Relaxed structures: Zr4Mo4CN7

One point defect at a time was put into Zr4Mo4CN7: Zr vacancy (site 2 of 4); Mo vacancy (site 1 of 4); N interstitial. The perfect cell has 32 atoms. Its lattice was held, and the atoms relaxed.

Zr4Mo4CN7 (Pm), relaxed in r2SCAN:
{"group": "Pm", "cell": {"a": 5.234, "b": 3.027, "c": 11.431, "beta": 90.05}, "sites": [["C", "1b", 0.8217, 0.5, 0.8819], ["Mo", "1a", 0.0104, 0, 0.4939], ["Mo", "1a", 0.9713, 0, 0.2514], ["Mo", "1b", 0.5045, 0.5, 0.0024], ["Mo", "1b", 0.5318, 0.5, 0.2487], ["N", "1a", 0.3345, 0, 0.3622], ["N", "1a", 0.3407, 0, 0.8812], ["N", "1a", 0.6608, 0, 0.1271], ["N", "1a", 0.6673, 0, 0.618], ["N", "1b", 0.1586, 0.5, 0.6187], ["N", "1b", 0.1664, 0.5, 0.1412], ["N", "1b", 0.8406, 0.5, 0.3736], ["Zr", "1a", 0.0114, 0, 0.0054], ["Zr", "1a", 0.9945, 0, 0.7467], ["Zr", "1b", 0.4893, 0.5, 0.4954], ["Zr", "1b", 0.4964, 0.5, 0.7522]]}

Zr4Mo4CN7 (Pm), relaxed in PBEsol:
{"group": "Pm", "cell": {"a": 5.169, "b": 2.983, "c": 11.454, "beta": 90.14}, "sites": [["C", "1a", 0.8204, 0, 0.1172], ["Mo", "1a", 0.5046, 0, 0.9975], ["Mo", "1a", 0.5239, 0, 0.7514], ["Mo", "1b", 0.0029, 0.5, 0.5056], ["Mo", "1b", 0.976, 0.5, 0.7488], ["N", "1a", 0.1568, 0, 0.3841], ["N", "1a", 0.1699, 0, 0.8592], ["N", "1a", 0.8414, 0, 0.6283], ["N", "1b", 0.3295, 0.5, 0.6367], ["N", "1b", 0.3437, 0.5, 0.1167], ["N", "1b", 0.6598, 0.5, 0.8718], ["N", "1b", 0.6719, 0.5, 0.3824], ["Zr", "1a", 0.4948, 0, 0.5049], ["Zr", "1a", 0.4971, 0, 0.249], ["Zr", "1b", 0.0099, 0.5, 0.9941], ["Zr", "1b", 0.9976, 0.5, 0.2523]]}

Zr4Mo4CN7 (Pm), relaxed in r2SCAN+rVV10:
{"group": "Pm", "cell": {"a": 5.218, "b": 3.017, "c": 11.427, "beta": 90.02}, "sites": [["C", "1a", 0.8215, 0, 0.8821], ["Mo", "1a", 0.5042, 0, 0.0024], ["Mo", "1a", 0.531, 0, 0.2487], ["Mo", "1b", 0.01, 0.5, 0.494], ["Mo", "1b", 0.972, 0.5, 0.2515], ["N", "1a", 0.1585, 0, 0.6186], ["N", "1a", 0.1671, 0, 0.1412], ["N", "1a", 0.8408, 0, 0.3736], ["N", "1b", 0.3336, 0.5, 0.362], ["N", "1b", 0.3407, 0.5, 0.8813], ["N", "1b", 0.6603, 0.5, 0.127], ["N", "1b", 0.6678, 0.5, 0.6179], ["Zr", "1a", 0.4899, 0, 0.4953], ["Zr", "1a", 0.4964, 0, 0.7519], ["Zr", "1b", 0.0112, 0.5, 0.0055], ["Zr", "1b", 0.995, 0.5, 0.747]]}

A neutral Zr vacancy (site 2 of 4) in Zr4Mo4CN7 (Pm), 32-atom cell, relaxed in r2SCAN:
31
Lattice="0 -6.0541 0 5.234 -3.027 0.0019 0.0051 3.027 11.4306" pbc="T T T"
Mo 2.532 -6.217 0.02
Mo 2.532 -2.865 0.02
Zr 5.156 -7.568 0.113
N 1.757 -4.541 1.4
N 1.696 -1.514 1.474
N 4.362 -6.029 1.59
N 4.362 -3.052 1.59
Mo 2.48 -5.937 2.838
Mo 2.48 -3.144 2.838
Mo 0.115 -1.514 2.815
Mo 0.169 -4.541 2.927
N 3.497 -4.541 4.197
N 3.509 -1.514 4.163
N 0.824 -3.027 4.255
N 0.824 0 4.255
Mo 0.009 -1.514 5.644
Zr 2.643 -6.061 5.673
Zr 2.643 -3.02 5.673
Mo 5.217 -1.514 5.84
N 4.402 -6.019 7.012
N 4.402 -3.062 7.012
N 1.831 -4.541 7.08
N 1.775 -1.514 7.143
Zr 2.693 -3.021 8.603
Zr 0.073 -1.514 8.584
Zr 2.693 -0.006 8.603
N 3.469 -4.541 10.054
C 0.983 -2.924 10.084
C 0.983 -0.103 10.084
N 3.317 -1.514 10.154
Zr 5.145 -1.514 11.203

A neutral Zr vacancy (site 2 of 4) in Zr4Mo4CN7 (Pm), 32-atom cell, relaxed in PBEsol:
31
Lattice="0 -5.9659 0 5.1693 -2.983 -0.0067 -0.0139 2.983 11.4544" pbc="T T T"
Mo 2.497 -6.08 0.016
Mo 2.497 -2.869 0.016
Zr 5.091 -7.457 0.096
N 1.75 -4.474 1.426
N 1.682 -1.491 1.473
N 4.293 -5.943 1.582
N 4.293 -3.006 1.582
Mo 2.467 -5.898 2.844
Mo 2.467 -3.051 2.844
Mo 0.08 -1.491 2.829
Mo 0.135 -4.474 2.922
N 3.453 -4.474 4.192
N 3.47 -1.491 4.158
N 0.806 -2.977 4.255
N 0.806 -0.006 4.255
Zr 2.594 -5.97 5.681
Zr 2.594 -2.979 5.681
Mo 0.004 -1.491 5.664
Mo -0.004 1.491 5.826
N 4.347 -5.934 7.012
N 4.347 -3.015 7.012
N 1.771 -4.474 7.095
N 1.723 -1.491 7.141
Zr 2.667 -2.979 8.607
Zr 0.057 -1.491 8.6
Zr 2.667 -0.004 8.607
N 3.385 -4.474 10.095
C 0.965 -2.871 10.1
C 0.965 -0.112 10.1
N 3.236 -1.491 10.186
Zr 5.059 -1.491 11.259

A neutral Zr vacancy (site 2 of 4) in Zr4Mo4CN7 (Pm), 32-atom cell, relaxed in r2SCAN+rVV10:
31
Lattice="0 -6.0345 0 5.2177 -3.0173 0.0009 0.0028 3.0173 11.4275" pbc="T T T"
Mo 2.524 -6.19 0.021
Mo 2.524 -2.862 0.021
Zr 5.139 -7.543 0.109
N 1.752 -4.526 1.397
N 1.693 -1.509 1.475
N 4.344 -6.009 1.586
N 4.344 -3.043 1.586
Mo 2.475 -5.921 2.837
Mo 2.475 -3.131 2.837
Mo 0.109 -1.509 2.817
Mo 0.161 -4.526 2.923
N 3.488 -4.526 4.193
N 3.497 -1.509 4.159
N 0.82 -3.019 4.255
N 0.82 0.002 4.255
Mo 0.009 -1.509 5.644
Zr 2.632 -6.042 5.671
Zr 2.632 -3.01 5.671
Mo 5.204 -1.509 5.835
N 4.389 -6.001 7.012
N 4.389 -3.051 7.012
N 1.82 -4.526 7.081
N 1.767 -1.509 7.138
Zr 2.687 -3.012 8.598
Zr 0.071 -1.509 8.58
Zr 2.687 -0.006 8.598
N 3.454 -4.526 10.051
C 0.978 -2.915 10.079
C 0.978 -0.102 10.079
N 3.303 -1.509 10.151
Zr 5.127 -1.509 11.206

A neutral Mo vacancy (site 1 of 4) in Zr4Mo4CN7 (Pm), 32-atom cell, relaxed in r2SCAN:
31
Lattice="0 -6.0541 0 5.234 -3.027 0.0019 0.0051 3.027 11.4306" pbc="T T T"
Zr 5.154 -7.568 0.128
Mo 2.505 -6.235 0.051
Mo 2.505 -2.846 0.051
N 1.726 -4.541 1.415
N 1.668 -1.514 1.485
N 4.333 -6.05 1.607
N 4.333 -3.032 1.607
Mo 2.403 -5.978 2.859
Mo 2.403 -3.103 2.859
Mo 0.127 -1.514 2.855
Mo 0.175 -4.541 3.017
N 3.326 -1.514 4.062
N 3.422 -4.541 4.174
N 0.76 -2.975 4.276
N 0.76 -0.052 4.276
Zr 2.691 -6.081 5.676
Zr 2.691 -3 5.676
Mo 0.132 -1.514 5.687
N 4.404 -5.941 7.129
N 2.015 -4.541 7.105
N 4.404 -3.14 7.129
N 1.83 -1.514 7.164
Zr 0.212 1.514 7.971
Zr 0.122 -1.514 8.595
Zr 2.785 -2.991 8.664
Zr 2.785 -0.037 8.664
C 0.924 -3.075 9.989
C 0.924 0.048 9.989
N 3.465 -4.541 10.097
N 3.291 -1.514 10.229
Zr 5.09 -1.514 11.349

A neutral Mo vacancy (site 1 of 4) in Zr4Mo4CN7 (Pm), 32-atom cell, relaxed in PBEsol:
31
Lattice="0 -5.9659 0 5.1693 -2.983 -0.0067 -0.0139 2.983 11.4544" pbc="T T T"
Zr 5.092 -7.457 0.107
Mo 2.469 -6.106 0.053
Mo 2.469 -2.842 0.053
N 1.714 -4.474 1.435
N 1.64 -1.491 1.483
N 4.258 -5.968 1.608
N 4.258 -2.981 1.608
Mo 2.39 -5.92 2.862
Mo 2.39 -3.029 2.862
Mo 0.09 -1.491 2.867
Mo 0.143 -4.474 3.009
N 3.308 -1.491 4.06
N 3.388 -4.474 4.171
N 0.751 -2.93 4.277
N 0.751 -0.053 4.277
Zr 2.643 -5.986 5.686
Zr 2.643 -2.963 5.686
Mo 0.096 -1.491 5.697
N 4.345 -5.844 7.107
N 2.001 -4.474 7.123
N 4.345 -3.105 7.107
N 1.776 -1.491 7.151
Zr 0.211 1.491 8.002
Zr 0.109 -1.491 8.607
Zr 2.757 -2.946 8.669
Zr 2.757 -0.037 8.669
C 0.905 -3.038 10.013
C 0.905 0.055 10.013
N 3.38 -4.474 10.141
N 3.197 -1.491 10.272
Zr 5 -1.491 11.386

A neutral Mo vacancy (site 1 of 4) in Zr4Mo4CN7 (Pm), 32-atom cell, relaxed in r2SCAN+rVV10:
31
Lattice="0 -6.0345 0 5.2177 -3.0173 0.0009 0.0028 3.0173 11.4275" pbc="T T T"
Zr 5.139 -7.543 0.124
Mo 2.498 -6.209 0.052
Mo 2.498 -2.843 0.052
N 1.725 -4.526 1.414
N 1.663 -1.509 1.485
N 4.315 -6.032 1.609
N 4.315 -3.02 1.609
Mo 2.398 -5.963 2.858
Mo 2.398 -3.089 2.858
Mo 0.122 -1.509 2.857
Mo 0.169 -4.526 3.014
N 3.322 -1.509 4.061
N 3.416 -4.526 4.172
N 0.757 -2.968 4.278
N 0.757 -0.049 4.278
Zr 2.681 -6.061 5.673
Zr 2.681 -2.991 5.673
Mo 0.124 -1.509 5.684
N 4.389 -5.921 7.12
N 2.009 -4.526 7.103
N 4.389 -3.131 7.12
N 1.82 -1.509 7.159
Zr 0.21 1.509 7.972
Zr 0.119 -1.509 8.592
Zr 2.777 -2.98 8.659
Zr 2.777 -0.037 8.659
C 0.918 -3.067 9.984
C 0.918 0.05 9.984
N 3.451 -4.526 10.095
N 3.275 -1.509 10.228
Zr 5.072 -1.509 11.35

A neutral N interstitial in Zr4Mo4CN7 (Pm), 32-atom cell, relaxed in r2SCAN:
33
Lattice="0 -6.0541 0 5.234 -3.027 0.0019 0.0051 3.027 11.4306" pbc="T T T"
Zr 5.097 -7.574 0.02
Zr 5.097 -4.534 0.02
Mo 2.398 -6.054 0.07
Mo 2.367 -3.027 0.051
N 1.673 -4.546 1.499
N 1.673 -1.508 1.499
N 4.287 -6.054 1.553
N 4.31 -3.027 1.608
Mo 2.471 -6.054 2.829
Mo 2.408 -3.027 2.832
Mo 0.077 -4.393 2.858
Mo 0.077 -1.661 2.858
N 3.478 -4.529 4.16
N 3.478 -1.525 4.16
N 0.882 0 4.157
N 0.844 -3.027 4.32
Zr 2.696 -6.054 5.647
Mo 5.219 -4.372 5.566
Mo 5.219 -1.682 5.566
Zr 2.669 -3.027 5.667
N 4.491 -6.054 6.932
N 1.845 -4.558 7.045
N 4.413 -3.027 7.04
N 1.845 -1.496 7.045
Zr 0.167 -1.537 8.37
Zr 0.167 1.537 8.37
Zr 2.803 0 8.625
Zr 2.819 -3.027 8.713
N 4.933 -3.027 9.858
C 1.049 0 9.925
C 0.872 -3.027 9.977
N 3.193 -4.612 10.297
N 3.193 -1.443 10.297

A neutral N interstitial in Zr4Mo4CN7 (Pm), 32-atom cell, relaxed in PBEsol:
33
Lattice="0 -5.9659 0 5.1693 -2.983 -0.0067 -0.0139 2.983 11.4544" pbc="T T T"
Zr 5.045 -7.468 0.026
Mo 2.419 -5.966 0.049
Zr 5.045 -4.464 0.026
Mo 2.425 -2.983 0.055
N 4.232 -5.966 1.544
N 1.669 -4.485 1.495
N 1.669 -1.48 1.495
N 4.244 -2.983 1.613
Mo 2.474 -5.966 2.832
Mo 2.407 -2.983 2.836
Mo 0.057 -4.364 2.859
Mo 0.057 -1.602 2.859
N 3.449 -4.464 4.163
N 3.449 -1.502 4.163
N 0.842 0 4.168
N 0.808 -2.983 4.299
Zr 2.618 -5.966 5.644
Mo 5.161 -4.351 5.592
Mo 5.161 -1.615 5.592
Zr 2.602 -2.983 5.668
N 4.408 -5.966 6.939
N 4.355 -2.983 7.032
N 1.759 -4.483 7.059
N 1.759 -1.483 7.059
Zr 0.103 -1.513 8.433
Zr 0.103 1.513 8.433
Zr 2.721 0 8.592
Zr 2.716 -2.983 8.679
N 4.862 -2.983 9.919
C 0.862 -2.983 10.039
C 1.036 0 9.976
N 3.159 -4.544 10.251
N 3.159 -1.422 10.251

A neutral N interstitial in Zr4Mo4CN7 (Pm), 32-atom cell, relaxed in r2SCAN+rVV10:
33
Lattice="0 -6.0345 0 5.2177 -3.0173 0.0009 0.0028 3.0173 11.4275" pbc="T T T"
Zr 5.084 -7.551 0.023
Zr 5.084 -4.518 0.023
Mo 2.403 -6.035 0.066
Mo 2.375 -3.017 0.051
N 4.271 -6.035 1.547
N 1.673 -4.533 1.496
N 1.673 -1.502 1.496
N 4.296 -3.017 1.61
Mo 2.47 -6.035 2.827
Mo 2.405 -3.017 2.832
Mo 0.073 -4.384 2.857
Mo 0.073 -1.651 2.857
N 3.469 -4.514 4.157
N 3.469 -1.521 4.157
N 0.873 0 4.154
N 0.836 -3.017 4.319
Zr 2.677 -6.035 5.641
Mo 5.205 -4.364 5.57
Mo 5.205 -1.671 5.57
Zr 2.654 -3.017 5.665
N 4.471 -6.035 6.927
N 1.827 -4.542 7.043
N 4.397 -3.017 7.039
N 1.827 -1.493 7.043
Zr 0.153 -1.532 8.378
Zr 0.153 1.532 8.378
Zr 2.787 0 8.611
Zr 2.798 -3.017 8.7
N 4.917 -3.017 9.865
C 1.047 0 9.927
C 0.869 -3.017 9.982
N 3.19 -4.598 10.28
N 3.19 -1.436 10.28
